Relaxed structures: Sc2Sb2SeTe5

In Sc2Sb2SeTe5, one Sc atom in 6 (next to 1 Sb, 1 Sc and 7 Te) was replaced by Si or Sn. All runs used one cell of 30 atoms, in which the atoms and the lattice relaxed.

Sc2Sb2SeTe5 (Cm), relaxed in PBEsol (VASP):
{"group": "Cm", "cell": {"a": 14.537, "b": 3.995, "c": 9.301, "beta": 91.76}, "sites": [["Sb", "2a", 0.007, 0, 0.7812], ["Sb", "2a", 0.2749, 0.5, 0.7948], ["Sc", "2a", 0.2162, 0, 0.2609], ["Sc", "2a", 0.4878, 0.5, 0.1367], ["Se", "2a", 0.4335, 0, 0.6282], ["Te", "2a", 0.0641, 0.5, 0.3433], ["Te", "2a", 0.1407, 0.5, 0.0338], ["Te", "2a", 0.1764, 0, 0.6202], ["Te", "2a", 0.3433, 0.5, 0.3676], ["Te", "2a", 0.356, 0, 0.0333]]}

Si substituting for Sc (next to 1 Sb, 1 Sc and 7 Te) in Sc2Sb2SeTe5 (Cm), 1 in 6, relaxed in PBEsol (VASP):
30
Lattice="0.8821 0 -9.935 7.2506 -5.9649 0.042 -7.2506 -5.9649 -0.042" pbc="T T T"
Sb -3.267 -5.965 -8.084
Sb 3.959 -7.963 -7.955
Sb 3.959 -3.967 -7.955
Sb 0.51 -7.953 -7.778
Sb 7.784 -5.965 -7.764
Sb 0.51 -3.977 -7.778
Se 1.435 -9.941 -6.267
Te -2.002 -7.938 -6.344
Se 1.468 -5.965 -6.282
Te 5.282 -5.965 -6.314
Te -2.002 -3.992 -6.344
Se 1.435 -1.989 -6.267
Te 2.877 -7.931 -3.706
Te 2.877 -3.999 -3.706
Te -4.487 -5.965 -3.572
Te -0.937 -5.965 -3.365
Te -0.765 -9.987 -3.181
Te -0.765 -1.943 -3.181
Sc -2.98 -8.012 -2.132
Sc 4.373 -5.965 -2.099
Sc -2.98 -3.918 -2.132
Sc 0.735 -7.859 -1.976
Sc 0.735 -4.071 -1.976
Si -6.479 -5.965 -1.941
Te 1.826 -9.935 -0.334
Te 1.826 -1.995 -0.334
Te 1.945 -5.965 -0.249
Te -2.063 -5.965 -0.125
Te -2.113 -9.932 -0.039
Te -2.113 -1.997 -0.039

Sn substituting for Sc (next to 1 Sb, 1 Sc and 7 Te) in Sc2Sb2SeTe5 (Cm), 1 in 6, relaxed in PBEsol (VASP):
30
Lattice="0.6432 0 -9.6214 7.2595 -5.9983 0.2106 -7.2595 -5.9983 -0.2106" pbc="T T T"
Sb -3.455 -5.998 -7.842
Sb 3.841 -7.992 -7.587
Sb 3.841 -4.005 -7.587
Sb 0.412 -7.988 -7.492
Sb 0.412 -4.008 -7.492
Sb 7.662 -5.998 -7.293
Te -2.141 -7.978 -6.147
Te -2.141 -4.018 -6.147
Se 1.372 -9.981 -6.02
Se 1.346 -5.998 -5.979
Se 1.372 -2.015 -6.02
Te 5.132 -5.998 -5.871
Te -4.552 -5.998 -3.832
Te -0.901 -9.815 -3.385
Te 2.512 -7.94 -3.393
Te 2.512 -4.056 -3.393
Te -0.901 -2.181 -3.385
Te -0.819 -5.998 -3.314
Sc -3.071 -8.057 -2.386
Sc -3.071 -3.94 -2.386
Sc 4.354 -5.998 -2.149
Sn -6.77 -5.998 -1.964
Sc 0.32 -7.947 -1.428
Sc 0.32 -4.05 -1.428
Te -2.018 -5.998 -0.386
Te -2.021 -9.968 -0.271
Te -2.021 -2.029 -0.271
Te 2.047 -9.923 -0.191
Te 2.102 -5.998 -0.228
Te 2.047 -2.074 -0.191
